Crystal record: Ta3As2P (Imm2)

The starting structure is that of TaAs (I4_1md), with 1/3 of the As replaced by P in one ordered arrangement.

How was it computed?
GPAW relaxed the cell in PBEsol, with GPAW's PBE PAW data sets, plane waves to 450 eV, Gaussian smearing of 0.1 eV. A copy was also relaxed with the machine-learned potential MACE-MPA-0.

Computing times, on virtual CPUs of a shared server
Method | k-points | One run
PBEsol (GPAW) | 10×10×10 | 6.3 min on 8 CPUs
MACE-MPA-0 | n/a | under 1 s on 1 CPU
One run is the wall time to compute the 12-atom cell from scratch, at fixed geometry with those k-points, plus any analysis of its bands, orbitals and charges, which differs between methods.

The density of states is a broadened average over interpolated bands, and can be 20% or more from the value at the Fermi level itself. The formation energy's elemental references include orthorhombic P.

Where are the atoms?
The crystal is orthorhombic (Imm2). Its primitive cell in POSCAR format:
Ta3As2P
1.0
3.4022 0 0
-1.7011 5.0771 5.7502
1.7011 -5.0771 5.7502
P As Ta
2 4 6
Direct
0.8349 0.1684 0.4986
0.1651 0.4986 0.1684
0.6663 0.7489 0.4163
0.5 0.8298 0.8298
0.3337 0.4163 0.7489
0 0.0829 0.0829
0.1744 0.9269 0.5782
0.6688 0.1661 0.8285
0.8256 0.5782 0.9269
0.3312 0.8285 0.1661
0.5 0.255 0.255
0 0.496 0.496

What does the calculation predict?
Formation energy (eV/atom): PBEsol gives −0.741, MACE-MPA-0 gives −0.619
Volume per atom (Å³): PBEsol gives 16.55, MACE-MPA-0 gives 16.81
Bulk modulus (GPa): MACE-MPA-0 gives 202
Density of states within 0.4 eV of E_F (states/eV per atom): PBEsol gives 0.19

It has no band gap in PBEsol, and the states at the Fermi level are mainly Ta d.

What is known of its stability?
At 0 K, MACE-MPA-0 finds no imaginary vibration in a supercell of 48 atoms.